Crystal record: Y4Pt4GaSn5 (P1)

This crystal was modelled from Y2Ni2Ga3 (C2/m) by replacing Ni by Pt, then replacing 83.3% of the Ga by Sn in an ordered pattern.

The geometry is from r2SCAN (VASP, 450 eV cutoff). Values from PBEsol (VASP) and the machine-learned potential PET-MAD-S 1.6 follow a separate relaxation.

Computing times, on virtual CPUs of a shared Intel Xeon server
Method | k-points | One run
r2SCAN (VASP) | 6×5×4 | not given
r2SCAN (GPAW) | 6×5×4 | 14 min on 8 CPUs
PBEsol (VASP) | 6×5×4 | not given
PET-MAD-S 1.6 | n/a | under 1 s on 1 CPU
One run is the wall time to compute the 14-atom cell from scratch, at fixed geometry with those k-points, plus any analysis of its bands, orbitals and charges, which differs between methods.

The density of states is a broadened average over interpolated bands, and can be 20% or more from the value at the Fermi level itself.

Formation energy (eV/atom): r2SCAN gives −0.912, PBEsol gives −0.881, PET-MAD-S 1.6 gives −0.920
Volume per atom (Å³): r2SCAN gives 21.82, PBEsol gives 21.29, PET-MAD-S 1.6 gives 21.79
Bulk modulus (GPa): PET-MAD-S 1.6 gives 98
Density of states within 0.4 eV of E_F (states/eV per atom): r2SCAN gives 0.42, PBEsol gives 0.47

It has no band gap in r2SCAN.

At 0 K, PET-MAD-S 1.6 finds no imaginary vibration in a supercell of 28 atoms. Its r2SCAN energy of mixing from Y2Pt2Ga3 and Y2Pt2Sn3 in the C2/m structure is −3 meV/atom.

The crystal is triclinic (P1). Its primitive cell in fractional coordinates:
a, b, c = 5.727, 7.504, 8.412 Å; α, β, γ = 62.93°, 96.26°, 77.62°
Pt 0.8666 0.4368 0.7915
Pt 0.3619 0.9474 0.2849
Pt 0.1251 0.5513 0.2154
Pt 0.6284 0.061 0.7155
Sn 0.9952 0.0038 0.0071
Sn 0.4987 0.5003 0.4978
Sn 0.0423 0.7179 0.84
Sn 0.5645 0.2222 0.328
Sn 0.4513 0.782 0.6636
Ga 0.9678 0.2849 0.1594
Y 0.5773 0.7187 0.077
Y 0.0729 0.2237 0.5692
Y 0.4223 0.2754 0.9254
Y 0.9259 0.7745 0.4251